Relaxed structures: MgFe6Ge4

Films of MgFe6Ge4 with (0001) faces were cut to different thicknesses. Each has the bulk's composition, and bare surfaces. Indices refer to the conventional cell of the ordered crystal (R-3m). The in-plane lattice was held at the bulk's, and all atoms relaxed.

MgFe6Ge4 (R-3m), spin-polarized, relaxed in r2SCAN:
{"group": "R-3m", "cell": {"a": 5.094, "c": 20.049}, "sites": [["Fe", "18h", 0.008, 0.504, 0.1046], ["Ge", "6c", 0, 0, 0.1293], ["Ge", "6c", 0, 0, 0.3331], ["Mg", "3a", 0, 0, 0]]}

The (0001) surface of MgFe6Ge4 (R-3m), 6.5 Å film, spin-polarized, relaxed in r2SCAN:
11
Lattice="5.0945 0 0 -2.5473 4.412 0 0 0 18.159" pbc="T T F"
Ge 2.547 1.471 6.344
Fe 0 1.471 7.027
Fe -1.274 3.677 7.027
Fe 1.274 3.677 7.027
Ge 0 0 9.08
Mg 2.547 1.471 9.08
Ge 0 2.941 9.08
Fe 0 1.471 11.132
Fe -1.274 3.677 11.132
Fe 1.274 3.677 11.132
Ge 2.547 1.471 11.815

The (0001) surface of MgFe6Ge4 (R-3m), 6.5 Å film, spin-polarized, relaxed in PBEsol:
11
Lattice="4.9544 0 0 -2.4772 4.2906 0 0 0 18.159" pbc="T T F"
Ge 2.477 1.43 6.397
Fe 0 1.43 7.114
Fe -1.239 3.576 7.114
Fe 1.239 3.576 7.114
Ge 0 0 9.08
Mg 2.477 1.43 9.08
Ge 0 2.86 9.08
Fe 0 1.43 11.045
Fe -1.239 3.576 11.045
Fe 1.239 3.576 11.045
Ge 2.477 1.43 11.762

The (0001) surface of MgFe6Ge4 (R-3m), 13.0 Å film, spin-polarized, relaxed in r2SCAN:
22
Lattice="5.0945 0 0 -2.5473 4.412 0 0 0 24.6725" pbc="T T F"
Ge 2.547 1.471 6.224
Fe 0 1.473 6.999
Fe -1.272 3.676 6.999
Fe 1.272 3.676 6.999
Mg 2.547 1.471 8.876
Ge 0 0 9.043
Ge 0 2.941 9.061
Fe 0 1.433 11.159
Fe -1.306 3.696 11.159
Fe 1.306 3.696 11.159
Ge 2.547 1.471 11.512
Ge 0 2.941 13.16
Fe 1.241 0.716 13.513
Fe 3.854 0.716 13.513
Fe 2.547 2.979 13.513
Ge 0 0 15.63
Ge 2.547 1.471 15.612
Mg 0 2.941 15.796
Fe 1.275 0.736 17.674
Fe 3.819 0.736 17.674
Fe 2.547 2.939 17.674
Ge 0 2.941 18.448

The (0001) surface of MgFe6Ge4 (R-3m), 13.0 Å film, spin-polarized, relaxed in PBEsol:
22
Lattice="4.9544 0 0 -2.4772 4.2906 0 0 0 24.6725" pbc="T T F"
Ge 2.477 1.43 6.372
Fe 0 1.436 7.168
Fe -1.233 3.572 7.168
Fe 1.233 3.572 7.168
Mg 2.477 1.43 8.987
Ge 0 0 9.123
Ge 0 2.86 9.147
Fe 0 1.399 11.121
Fe -1.266 3.591 11.121
Fe 1.266 3.591 11.121
Ge 2.477 1.43 11.614
Ge 0 2.86 13.059
Fe 1.211 0.699 13.551
Fe 3.743 0.699 13.551
Fe 2.477 2.892 13.551
Ge 0 0 15.55
Ge 2.477 1.43 15.525
Mg 0 2.86 15.686
Fe 1.244 0.718 17.505
Fe 3.71 0.718 17.505
Fe 2.477 2.854 17.505
Ge 0 2.86 18.3

The (0001) surface of MgFe6Ge4 (R-3m), 19.5 Å film, spin-polarized, relaxed in r2SCAN:
33
Lattice="5.0945 0 0 -2.5473 4.412 0 0 0 31.1861" pbc="T T F"
Ge 2.547 1.471 6.167
Fe 0 1.47 6.926
Fe -1.274 3.677 6.926
Fe 1.274 3.677 6.926
Mg 2.547 1.471 8.825
Ge 0 0 8.966
Ge 0 2.941 8.98
Fe 0 1.428 11.073
Fe -1.311 3.698 11.073
Fe 1.311 3.698 11.073
Ge 2.547 1.471 11.466
Ge 0 2.941 13.028
Fe 1.244 0.718 13.492
Fe 3.851 0.718 13.492
Fe 2.547 2.976 13.492
Ge 0 0 15.608
Ge 2.547 1.471 15.578
Mg 0 2.941 15.593
Fe 1.303 0.752 17.694
Fe 3.791 0.752 17.694
Fe 2.547 2.907 17.694
Ge 0 2.941 18.158
Ge 0 0 19.72
Fe 2.547 0.043 20.113
Fe 1.311 2.184 20.113
Fe 3.784 2.184 20.113
Ge 2.547 1.471 22.22
Ge 0 2.941 22.206
Mg 0 0 22.361
Fe 2.547 0.001 24.26
Fe 1.274 2.206 24.26
Fe 3.82 2.206 24.26
Ge 0 0 25.019

The (0001) surface of MgFe6Ge4 (R-3m), 19.5 Å film, spin-polarized, relaxed in PBEsol:
33
Lattice="4.9544 0 0 -2.4772 4.2906 0 0 0 31.1861" pbc="T T F"
Ge 2.477 1.43 6.386
Fe 0 1.437 7.161
Fe -1.233 3.572 7.161
Fe 1.233 3.572 7.161
Mg 2.477 1.43 9.012
Ge 0 0 9.111
Ge 0 2.86 9.141
Fe 0 1.396 11.111
Fe -1.268 3.593 11.111
Fe 1.268 3.593 11.111
Ge 2.477 1.43 11.641
Ge 0 2.86 13.027
Fe 1.214 0.701 13.595
Fe 3.741 0.701 13.595
Fe 2.477 2.889 13.595
Ge 0 0 15.615
Ge 2.477 1.43 15.571
Mg 0 2.86 15.593
Fe 1.264 0.73 17.591
Fe 3.691 0.73 17.591
Fe 2.477 2.831 17.591
Ge 0 2.86 18.159
Ge 0 0 19.545
Fe 2.477 0.034 20.075
Fe 1.268 2.128 20.075
Fe 3.686 2.128 20.075
Ge 0 2.86 22.045
Ge 2.477 1.43 22.075
Mg 0 0 22.174
Fe -1.233 2.149 24.026
Fe 1.233 2.149 24.026
Fe 0 4.284 24.026
Ge 0 0 24.8
